Relaxed structures: GdHg

Films of GdHg with (110) faces were cut to different thicknesses. Each has the bulk's composition, and bare surfaces. The in-plane lattice was held at the bulk's, and all atoms relaxed.

GdHg (Pm-3m), spin-polarized, relaxed in PBEsol:
{"group": "Pm-3m", "cell": {"a": 3.691}, "sites": [["Gd", "1a", 0, 0, 0], ["Hg", "1b", 0.5, 0.5, 0.5]]}

GdHg (Pm-3m), spin-polarized, relaxed in r2SCAN:
{"group": "Pm-3m", "cell": {"a": 3.731}, "sites": [["Gd", "1a", 0, 0, 0], ["Hg", "1b", 0.5, 0.5, 0.5]]}

The (110) surface of GdHg (Pm-3m), 7.8 Å film, spin-polarized, relaxed in PBEsol:
6
Lattice="3.6913 0 0 0 5.2203 0 0 0 18.2203" pbc="T T F"
Gd 0 2.61 6.521
Hg 1.846 0 6.568
Gd 0 0 9.11
Hg 1.846 2.61 9.11
Hg 1.846 0 11.653
Gd 0 2.61 11.7

The (110) surface of GdHg (Pm-3m), 7.8 Å film, spin-polarized, relaxed in r2SCAN:
6
Lattice="3.7311 0 0 0 5.2766 0 0 0 18.2203" pbc="T T F"
Hg 1.866 0 6.515
Gd 0 2.638 6.494
Gd 0 0 9.11
Hg 1.866 2.638 9.11
Hg 1.866 0 11.705
Gd 0 2.638 11.727

The (110) surface of GdHg (Pm-3m), 10.4 Å film, spin-polarized, relaxed in PBEsol:
8
Lattice="3.6913 0 0 0 5.2203 0 0 0 20.8305" pbc="T T F"
Gd 0 2.61 6.491
Hg 1.846 0 6.605
Hg 1.846 2.61 9.032
Gd 0 0 9.171
Gd 0 2.61 11.66
Hg 1.846 0 11.798
Hg 1.846 2.61 14.226
Gd 0 0 14.339

The (110) surface of GdHg (Pm-3m), 10.4 Å film, spin-polarized, relaxed in r2SCAN:
8
Lattice="3.7311 0 0 0 5.2766 0 0 0 20.8305" pbc="T T F"
Gd 0 2.638 6.449
Hg 1.866 0 6.541
Gd 0 0 9.131
Hg 1.866 2.638 9.05
Gd 0 2.638 11.7
Hg 1.866 0 11.78
Hg 1.866 2.638 14.29
Gd 0 0 14.382

The (110) surface of GdHg (Pm-3m), 13.1 Å film, spin-polarized, relaxed in PBEsol:
10
Lattice="3.6913 0 0 0 5.2203 0 0 0 23.4407" pbc="T T F"
Gd 0 2.61 6.518
Hg 1.846 0 6.59
Gd 0 0 9.148
Hg 1.846 2.61 9.067
Hg 1.846 0 11.72
Gd 0 2.61 11.72
Gd 0 0 14.292
Hg 1.846 2.61 14.373
Hg 1.846 0 16.851
Gd 0 2.61 16.923

The (110) surface of GdHg (Pm-3m), 13.1 Å film, spin-polarized, relaxed in r2SCAN:
10
Lattice="3.7311 0 0 0 5.2766 0 0 0 23.4407" pbc="T T F"
Hg 1.866 0 6.517
Gd 0 2.638 6.45
Gd 0 0 9.113
Hg 1.866 2.638 9.051
Hg 1.866 0 11.72
Gd 0 2.638 11.72
Gd 0 0 14.328
Hg 1.866 2.638 14.39
Hg 1.866 0 16.923
Gd 0 2.638 16.99

The (110) surface of GdHg (Pm-3m), 15.7 Å film, spin-polarized, relaxed in PBEsol:
12
Lattice="3.6913 0 0 0 5.2203 0 0 0 26.0509" pbc="T T F"
Gd 0 2.61 6.492
Hg 1.846 0 6.604
Hg 1.846 2.61 9.035
Gd 0 0 9.167
Gd 0 2.61 11.688
Hg 1.846 0 11.767
Hg 1.846 2.61 14.284
Gd 0 0 14.363
Gd 0 2.61 16.884
Hg 1.846 0 17.015
Hg 1.846 2.61 19.447
Gd 0 0 19.559

The (110) surface of GdHg (Pm-3m), 15.7 Å film, spin-polarized, relaxed in r2SCAN:
12
Lattice="3.7311 0 0 0 5.2766 0 0 0 26.0509" pbc="T T F"
Gd 0 2.638 6.432
Hg 1.866 0 6.497
Hg 1.866 2.638 9.047
Gd 0 0 9.094
Hg 1.866 0 11.715
Gd 0 2.638 11.705
Gd 0 0 14.346
Hg 1.866 2.638 14.335
Hg 1.866 0 17.004
Gd 0 2.638 16.957
Gd 0 0 19.619
Hg 1.866 2.638 19.554
